Computed properties of ReNiSn (P-43m)

This crystal was built from MnNiSn (F-43m) by replacing Mn by Re, then rearranging the Re and Sn atoms into a pattern of space group P-43m.

The geometry is from r2SCAN (VASP, 450 eV cutoff) under symmetry constraints. Single-point runs followed with rMS-RPBEl (VASP). Values from PBEsol (VASP) and the machine-learned potential PET-OMat-S follow a separate relaxation.

Computing times, on virtual CPUs of a shared Intel Xeon server
Method | k-points | One run
r2SCAN (VASP) | 6×6×6 | not given
r2SCAN (GPAW) | 6×6×6 | 12 min on 8 CPUs
PBEsol (VASP) | 6×6×6 | not given
rMS-RPBEl (VASP) | 6×6×6 | not given
PET-OMat-S | n/a | under 1 s on 1 CPU
One run is the wall time to compute the 12-atom cell from scratch, at fixed geometry with those k-points, plus any analysis of its bands, orbitals and charges, which differs between methods.

A machine-learned potential finds that this structure, once disturbed, distorts and gains at least 45 meV per atom. r2SCAN tends to overstate a metal's moments. rMS-RPBEl is a regularised meta-GGA “made simple”, meant for molecules on metals. The density of states is a broadened average over interpolated bands, and can be 20% or more from the value at the Fermi level itself. The spins were started parallel, and another order may lie lower.

Formation energy (eV/atom): r2SCAN gives 0.482, PBEsol gives 0.451, PET-OMat-S gives 0.460
Spin moment per atom (μB): r2SCAN gives 0.32, PBEsol gives 0.06, rMS-RPBEl gives 0.12
Volume per atom (Å³): r2SCAN gives 16.79, PBEsol gives 16.43, PET-OMat-S gives 17.14
Density of states within 0.4 eV of E_F (states/eV per atom): r2SCAN gives 0.79, PBEsol gives 1.02, rMS-RPBEl gives 0.98

It has no band gap in r2SCAN, and the states at the Fermi level are mainly Re d and Ni d.

At 0 K, PET-OMat-S finds it unstable, with imaginary vibration at the zone centre (down to 71i cm⁻¹). In r2SCAN another ordering, of space group F-43m, lies 23 meV/atom lower.

data_ReNiSn
_symmetry_space_group_name_H-M 'P-43m'
_symmetry_Int_Tables_number 215
_cell_length_a 5.862
_cell_length_b 5.862
_cell_length_c 5.862
_cell_angle_alpha 90
_cell_angle_beta 90
_cell_angle_gamma 90
loop_
_atom_site_label
_atom_site_fract_x
_atom_site_fract_y
_atom_site_fract_z
Re1 0 0 0.5
Sn1 0.5 0.5 0.5
Ni1 0.2451 0.2451 0.2451
Sn2 0 0.5 0.5
Re2 0 0 0